Relaxed structures: Cs2AcYS4

In Cs2AcYS4, one S atom in 16 (next to 2 Ac and 1 Y) was replaced by As or Br. All runs used one cell of 32 atoms, in which the atoms and the lattice relaxed.

Cs2AcYS4 (P2/m), relaxed in r2SCAN:
{"group": "P2/m", "cell": {"a": 7.434, "b": 4.283, "c": 8.464, "beta": 106.89}, "sites": [["Ac", "1g", 0.5, 0, 0.5], ["Cs", "1a", 0, 0, 0], ["Cs", "1e", 0.5, 0.5, 0], ["S", "2m", 0.2115, 0, 0.6835], ["S", "2n", 0.2508, 0.5, 0.3102], ["Y", "1f", 0, 0.5, 0.5]]}

Cs2AcYS4 (P2/m), relaxed in PBEsol:
{"group": "P2/m", "cell": {"a": 7.344, "b": 4.23, "c": 8.317, "beta": 106.98}, "sites": [["Ac", "1g", 0.5, 0, 0.5], ["Cs", "1a", 0, 0, 0], ["Cs", "1e", 0.5, 0.5, 0], ["S", "2m", 0.2118, 0, 0.685], ["S", "2n", 0.25, 0.5, 0.3086], ["Y", "1f", 0, 0.5, 0.5]]}

As substituting for S (next to 2 Ac and 1 Y) in Cs2AcYS4 (P2/m), 1 in 16, spin-polarized, relaxed in r2SCAN:
32
Lattice="5.0162 0 8.1597 -7.4717 8.5485 -0.0126 -7.4717 -8.5485 -0.0126" pbc="T T T"
Cs -3.752 -2.169 0.012
Cs -11.224 -2.105 -0.001
Cs -7.469 -0.002 -0.004
Cs -3.688 2.137 0.015
Cs -7.469 4.276 -0.004
As -6.403 -6.411 2.36
S -6.347 -2.173 2.531
S -6.359 2.137 2.509
S -6.347 6.447 2.531
S -2.338 -4.263 2.602
S -9.809 -0.011 2.589
S -2.369 -0.011 2.598
S -2.369 4.285 2.598
Ac -4.926 -4.271 4.108
Y -8.689 -2.152 4.061
Y -1.217 -2.122 4.074
Ac -12.397 -0.003 4.095
Ac -4.979 -0.002 4.055
Y -8.691 2.137 4.068
Y -1.284 2.137 4.124
Ac -4.979 4.276 4.055
S -7.568 -0.009 5.548
S -7.568 4.283 5.548
S -3.54 -6.411 5.636
S -7.566 -4.275 5.566
S -3.575 -2.118 5.608
S -0.095 0.001 5.578
S -3.609 2.137 5.625
S -3.575 6.392 5.608
Cs -2.503 -4.183 8.092
Cs -6.119 2.137 8.102
Cs -2.503 8.457 8.092

As substituting for S (next to 2 Ac and 1 Y) in Cs2AcYS4 (P2/m), 1 in 16, spin-polarized, relaxed in PBEsol:
32
Lattice="4.9522 0 8.013 -7.378 8.4414 -0.0113 -7.378 -8.4414 -0.0113" pbc="T T T"
Cs -11.082 -2.08 0
Cs -3.704 -2.141 0.012
Cs -7.378 -0.003 -0.003
Cs -3.641 2.11 0.015
Cs -7.378 4.224 -0.003
As -6.326 -6.331 2.319
S -6.282 2.11 2.449
S -2.31 -4.21 2.541
S -6.269 -2.145 2.472
S -9.688 -0.011 2.53
S -2.334 -0.008 2.539
S -2.334 4.228 2.539
S -6.269 6.365 2.472
Ac -4.869 -4.219 4.033
Y -8.58 -2.124 3.989
Y -1.202 -2.097 4
Ac -12.246 -0.002 4.022
Ac -4.916 0 3.98
Y -8.585 2.11 3.994
Ac -4.916 4.221 3.98
Y -1.266 2.11 4.057
S -3.492 -6.331 5.548
S -7.474 -4.218 5.482
S -3.527 -2.093 5.52
S -7.473 -0.009 5.46
S -0.096 -0.002 5.493
S -3.567 2.11 5.541
S -7.473 4.23 5.46
S -3.527 6.313 5.52
Cs -2.467 -4.136 7.95
Cs -2.467 8.356 7.95
Cs -6.052 2.11 7.962

Br substituting for S (next to 2 Ac and 1 Y) in Cs2AcYS4 (P2/m), 1 in 16, spin-polarized, relaxed in r2SCAN:
32
Lattice="5.0041 0 8.1413 -7.4495 8.5403 -0.0151 -7.4495 -8.5403 -0.0151" pbc="T T T"
Cs -11.181 -2.129 -0.006
Cs -3.732 -2.141 0.009
Cs -7.436 -0.002 0.005
Cs -3.727 2.135 0.003
Cs -7.436 4.272 0.005
Br -6.324 -6.405 2.349
S -6.317 -2.181 2.501
S -6.353 2.135 2.486
S -6.317 6.451 2.501
S -2.355 -4.257 2.576
S -9.805 -0.013 2.56
S -2.336 0.039 2.584
S -2.336 4.231 2.584
Y -8.651 -2.17 4.038
Ac -4.98 0.006 4.029
Y -8.671 2.135 4.045
Ac -4.98 4.264 4.029
Ac -4.866 -4.184 4.147
Y -1.202 -2.1 4.053
Ac -4.866 8.454 4.147
Y -1.378 2.135 4.179
S -7.534 -4.31 5.523
S -7.557 -0.013 5.536
S -0.085 0.04 5.538
S -7.557 4.283 5.536
S -3.57 -6.405 5.616
S -3.549 -2.081 5.626
S -3.549 6.351 5.626
S -3.615 2.135 5.652
Cs -6.103 2.135 8.043
Cs -2.477 -4.184 8.057
Cs -2.477 8.454 8.057

Br substituting for S (next to 2 Ac and 1 Y) in Cs2AcYS4 (P2/m), 1 in 16, spin-polarized, relaxed in PBEsol:
32
Lattice="4.943 0 7.9981 -7.3556 8.4302 -0.0167 -7.3556 -8.4302 -0.0167" pbc="T T T"
Cs -11.039 -2.1 -0.011
Cs -3.683 -2.115 0.006
Cs -7.344 -0.002 0.001
Cs -3.68 2.108 0.003
Cs -7.344 4.217 0.001
Br -6.256 -6.323 2.302
S -6.237 -2.155 2.441
S -6.276 2.108 2.426
S -6.237 6.37 2.441
S -2.323 -4.202 2.515
S -9.679 -0.013 2.498
S -2.304 0.038 2.523
S -2.304 4.177 2.523
Y -8.541 -2.14 3.964
Y -1.185 -2.075 3.981
Ac -4.915 0.006 3.955
Y -8.561 2.108 3.972
Ac -4.915 4.209 3.955
Ac -4.806 -4.134 4.072
Y -1.353 2.108 4.101
Ac -4.806 8.349 4.072
S -7.439 -4.253 5.438
S -7.462 -0.013 5.45
S -7.462 4.228 5.45
S -3.518 -6.323 5.532
S -3.5 -2.052 5.536
S -0.083 0.037 5.455
S -3.5 6.267 5.536
S -3.568 2.108 5.564
Cs -2.444 -4.128 7.914
Cs -6.029 2.108 7.904
Cs -2.444 8.343 7.914
